Computed properties of WCr3P4 (P-6m2)

This crystal was derived from WMo3N4 (P-6m2; itself made from MoN by substitution) by replacing N by P, then replacing Mo by Cr.

Structure relaxed by PBEsol in the program VASP. Also run on that structure: SCAN (VASP). Relaxed separately: the machine-learned potential SevenNet-l3i5.

Computing times, on virtual CPUs of a shared server
Method | k-points | One run
PBEsol (VASP) | 14×14×3 | 1.9 min on 1 CPU
SCAN (VASP) | 14×14×3 | 4.5 min on 2 CPUs
SevenNet-l3i5 | n/a | under 1 s on 1 CPU
One run is the wall time to compute the 8-atom cell from scratch, at fixed geometry with those k-points, plus any analysis of its bands, orbitals and charges, which differs between methods.

The density of states is a broadened average over interpolated bands, and can be 20% or more from the value at the Fermi level itself. The properties listed below are for a state with no moment on Cr. The formation energy's elemental references include orthorhombic P.

The crystal is hexagonal (P-6m2). Its primitive cell in extended XYZ format, in Å:
8
Lattice="3.1022 0 0 -1.5511 2.6865 0 0 0 12.0393" pbc="T T T"
P 0 1.791 1.648
P 1.551 0.896 4.577
P 1.551 0.896 7.462
P 0 1.791 10.392
Cr 0 0 6.02
Cr 0 0 3.097
Cr 0 0 8.942
W 0 0 0

Formation energy (eV/atom): PBEsol gives −0.574, SevenNet-l3i5 gives −0.485
Volume per atom (Å³): PBEsol gives 12.54, SevenNet-l3i5 gives 13.22
Bulk modulus (GPa): SevenNet-l3i5 gives 131
Density of states at E_F (states/eV per atom): PBEsol gives 0.58, SCAN gives 0.50

It has no band gap in PBEsol, and the states at the Fermi level are mainly Cr d.

At 0 K, SevenNet-l3i5 finds it unstable, with imaginary vibration in a supercell of 32 atoms (down to 89i cm⁻¹).